Relaxed structures: Na3SbSe4

Biaxial strain was applied to Na3SbSe4 in the (001) plane. Positive strain is tensile. The atoms and the rest of the lattice relaxed, so that the only stress is the imposed one.

Na3SbSe4 (I-43m), relaxed in r2SCAN (VASP):
{"group": "I-43m", "cell": {"a": 7.489}, "sites": [["Na", "6b", 0, 0, 0.5], ["Sb", "2a", 0, 0, 0], ["Se", "8c", 0.1922, 0.1922, 0.8078]]}

Na3SbSe4 (I-43m), relaxed in rSCAN (VASP):
{"group": "I-43m", "cell": {"a": 7.487}, "sites": [["Na", "6b", 0, 0, 0.5], ["Sb", "2a", 0, 0, 0], ["Se", "8c", 0.1921, 0.1921, 0.8079]]}

Na3SbSe4 (I-43m), relaxed in revPBE (SIESTA):
{"group": "I-43m", "cell": {"a": 7.753}, "sites": [["Na", "6b", 0, 0, 0.5], ["Sb", "2a", 0, 0, 0], ["Se", "8c", 0.1912, 0.1912, 0.8088]]}

Na3SbSe4 (I-43m), +0.5% biaxial strain in the (001) plane, relaxed in r2SCAN (VASP):
{"group": "I-42m", "cell": {"a": 7.526, "c": 7.457}, "sites": [["Na", "2b", 0, 0, 0.5], ["Na", "4c", 0, 0.5, 0], ["Sb", "2a", 0, 0, 0], ["Se", "8i", 0.1913, 0.1913, 0.807]]}

Na3SbSe4 (I-43m), +0.5% biaxial strain in the (001) plane, relaxed in PBEsol (VASP):
{"group": "I-42m", "cell": {"a": 7.435, "c": 7.368}, "sites": [["Na", "2b", 0, 0, 0.5], ["Na", "4c", 0, 0.5, 0], ["Sb", "2a", 0, 0, 0], ["Se", "8i", 0.1946, 0.1946, 0.8039]]}

Na3SbSe4 (I-43m), +0.5% biaxial strain in the (001) plane, relaxed in rSCAN (VASP):
{"group": "I-42m", "cell": {"a": 7.522, "c": 7.426}, "sites": [["Na", "2b", 0, 0, 0.5], ["Na", "4c", 0, 0.5, 0], ["Sb", "2a", 0, 0, 0], ["Se", "8i", 0.1912, 0.1912, 0.8064]]}

Na3SbSe4 (I-43m), +0.5% biaxial strain in the (001) plane, relaxed in revPBE (SIESTA):
{"group": "I-42m", "cell": {"a": 7.791, "c": 7.721}, "sites": [["Na", "2b", 0, 0, 0.5], ["Na", "4c", 0, 0.5, 0], ["Sb", "2a", 0, 0, 0], ["Se", "8i", 0.1904, 0.1904, 0.808]]}

Na3SbSe4 (I-43m), +1% biaxial strain in the (001) plane, relaxed in r2SCAN (VASP) (doubtful):
{"group": "I-42m", "cell": {"a": 7.563, "c": 7.412}, "sites": [["Na", "2b", 0, 0, 0.5], ["Na", "4c", 0, 0.5, 0], ["Sb", "2a", 0, 0, 0], ["Se", "8i", 0.1904, 0.1904, 0.8058]]}

Na3SbSe4 (I-43m), +1% biaxial strain in the (001) plane, relaxed in rSCAN (VASP):
{"group": "I-42m", "cell": {"a": 7.559, "c": 7.385}, "sites": [["Na", "2b", 0, 0, 0.5], ["Na", "4c", 0, 0.5, 0], ["Sb", "2a", 0, 0, 0], ["Se", "8i", 0.1904, 0.1904, 0.8053]]}

Na3SbSe4 (I-43m), +1% biaxial strain in the (001) plane, relaxed in revPBE (SIESTA):
{"group": "I-42m", "cell": {"a": 7.83, "c": 7.693}, "sites": [["Na", "2b", 0, 0, 0.5], ["Na", "4c", 0, 0.5, 0], ["Sb", "2a", 0, 0, 0], ["Se", "8i", 0.1895, 0.1895, 0.8073]]}

Na3SbSe4 (I-43m), +1.5% biaxial strain in the (001) plane, relaxed in r2SCAN (VASP) (doubtful):
{"group": "I-42m", "cell": {"a": 7.601, "c": 7.385}, "sites": [["Na", "2b", 0, 0, 0.5], ["Na", "4c", 0, 0.5, 0], ["Sb", "2a", 0, 0, 0], ["Se", "8i", 0.1895, 0.1895, 0.8052]]}

Na3SbSe4 (I-43m), +1.5% biaxial strain in the (001) plane, relaxed in PBEsol (VASP):
{"group": "I-42m", "cell": {"a": 7.509, "c": 7.314}, "sites": [["Na", "2b", 0, 0, 0.5], ["Na", "4c", 0, 0.5, 0], ["Sb", "2a", 0, 0, 0], ["Se", "8i", 0.1929, 0.1929, 0.8027]]}

Na3SbSe4 (I-43m), +1.5% biaxial strain in the (001) plane, relaxed in rSCAN (VASP):
{"group": "I-42m", "cell": {"a": 7.596, "c": 7.358}, "sites": [["Na", "2b", 0, 0, 0.5], ["Na", "4c", 0, 0.5, 0], ["Sb", "2a", 0, 0, 0], ["Se", "8i", 0.1895, 0.1895, 0.8046]]}

Na3SbSe4 (I-43m), +1.5% biaxial strain in the (001) plane, relaxed in revPBE (SIESTA):
{"group": "I-42m", "cell": {"a": 7.869, "c": 7.666}, "sites": [["Na", "2b", 0, 0, 0.5], ["Na", "4c", 0, 0.5, 0], ["Sb", "2a", 0, 0, 0], ["Se", "8i", 0.1886, 0.1886, 0.8065]]}

Na3SbSe4 (I-43m), +1.5% biaxial strain in the (001) plane, other dimensions held, relaxed in r2SCAN (VASP):
{"group": "I-42m", "cell": {"a": 7.601, "c": 7.489}, "sites": [["Na", "2b", 0, 0, 0.5], ["Na", "4c", 0, 0.5, 0], ["Sb", "2a", 0, 0, 0], ["Se", "8i", 0.1895, 0.1895, 0.8076]]}

Na3SbSe4 (I-43m), +1.5% biaxial strain in the (001) plane, other dimensions held, relaxed in PBEsol (VASP):
{"group": "I-42m", "cell": {"a": 7.509, "c": 7.398}, "sites": [["Na", "2b", 0, 0, 0.5], ["Na", "4c", 0, 0.5, 0], ["Sb", "2a", 0, 0, 0], ["Se", "8i", 0.1928, 0.1928, 0.8046]]}

Na3SbSe4 (I-43m), +1.5% biaxial strain in the (001) plane, other dimensions held, relaxed in rSCAN (VASP):
{"group": "I-42m", "cell": {"a": 7.596, "c": 7.484}, "sites": [["Na", "2b", 0, 0, 0.5], ["Na", "4c", 0, 0.5, 0], ["Sb", "2a", 0, 0, 0], ["Se", "8i", 0.1895, 0.1895, 0.8077]]}

Na3SbSe4 (I-43m), +1.5% biaxial strain in the (001) plane, other dimensions held, relaxed in revPBE (SIESTA):
{"group": "I-42m", "cell": {"a": 7.869, "c": 7.753}, "sites": [["Na", "2b", 0, 0, 0.5], ["Na", "4c", 0, 0.5, 0], ["Sb", "2a", 0, 0, 0], ["Se", "8i", 0.1886, 0.1886, 0.8085]]}
